Magnetic moments of Sr3Eu2Rh14B10 (Fmmm)

The starting structure is that of Sr5Rh14B10 (Fmmm), with the Sr on one of its sites replaced by Eu.

VASP relaxed the atoms and the lattice in PBE+U, with PBE PAW potentials (B, Sr_sv, Rh_pv, Eu), a 520 eV cutoff, Gaussian smearing of 0.1 eV, U = 6 eV on Eu f and 5×5×5 k-points along the computed cell's own vectors. The spins are collinear and spin–orbit coupling is left out, so no moment has an orbital part. An atom's moment is the part within a sphere round it, so the atoms' moments needn't add up to the cell's. In a test, a search of spin orders like the one below ended with antiparallel spins for three in four known antiferromagnets, and with parallel ones for seven in eight ferromagnets.

Computing times, on virtual CPUs of a shared server
Method | k-points | Work | Runs | Total CPU time
PBE+U (VASP) | 5×5×5 | 1 cell of 29 atoms, relaxed | 3 | 48 h
A total includes any relaxation, mostly from another method's geometry, and further runs for band edges, spin states, other properties or references, whose cells and meshes can differ.

The PBE+U formation energy is against the pure elements, each relaxed by the same method, and has no fitted corrections. In a test on known compounds, such values lay typically 0.05 eV per atom from measured enthalpies, and over 0.18 in one case of ten. It doesn't show whether the crystal is stable against other compounds.

The crystal is orthorhombic (Fmmm). Its 29-atom cell in JSON:
{"lattice_angstrom": [[5.6293, 0.0, 0.0], [-2.8146, -4.9678, 0.0], [-2.8146, 0.0, -14.458]], "species": ["B", "B", "B", "B", "B", "B", "B", "B", "B", "B", "Sr", "Sr", "Sr", "Rh", "Rh", "Rh", "Rh", "Rh", "Rh", "Rh", "Rh", "Rh", "Rh", "Rh", "Rh", "Rh", "Rh", "Eu", "Eu"], "fractional": [[0.9623, 0.3288, 0.5958], [0.0377, 0.6712, 0.4042], [0.3665, 0.3288, 0.4042], [0.6335, 0.6712, 0.5958], [0.0643, 0.331, 0.7976], [0.9357, 0.669, 0.2024], [0.2667, 0.331, 0.2024], [0.7333, 0.669, 0.7976], [0.1659, 0.3317, 0.0], [0.8341, 0.6683, 0.0], [0.395, 0.0, 0.7899], [0.605, 0.0, 0.2101], [0.5, 0.0, 0.0], [0.25, 0.5, 0.5], [0.75, 0.5, 0.5], [0.3482, 0.5, 0.6963], [0.1518, 0.5, 0.3037], [0.6518, 0.5, 0.3037], [0.8482, 0.5, 0.6963], [0.4492, 0.5, 0.8984], [0.0508, 0.5, 0.1016], [0.5508, 0.5, 0.1016], [0.9492, 0.5, 0.8984], [0.1533, 0.0, 0.3065], [0.8467, 0.0, 0.6935], [0.0507, 0.0, 0.1015], [0.9493, 0.0, 0.8985], [0.288, 0.0, 0.576], [0.712, 0.0, 0.424]]}

Spin moments in μB, in the same order of atoms:
PBE+U: −0.01 −0.01 −0.01 −0.01 0.00 0.00 0.00 0.00 0.00 0.00 0.01 0.01 0.00 −0.02 −0.02 −0.02 −0.02 −0.02 −0.02 0.00 0.00 0.00 0.00 −0.02 −0.02 0.00 0.00 6.71 6.71

Property | Method and value
Net spin moment of the 29-atom cell | PBE+U gives 14.00 μB
Formation energy | PBE+U gives −0.561 eV/atom
Volume | PBE+U gives 13.94 Å³ per atom

In PBE+U the state given has parallel spins, and no gap or one of under 0.1 eV. Its spins started with sizes of 7 μB on Eu. The crystal was first relaxed from a start with parallel spins, and one other pattern of signs was then tried at that geometry. The first state is the one given. The other had antiparallel spins that cancel, and lay 5 meV per atom of Eu above it. So small a difference leaves the true order open. The relaxation kept the symmetry of the atoms and their starting spins. Any distortions of under 0.02 Å were then averaged out.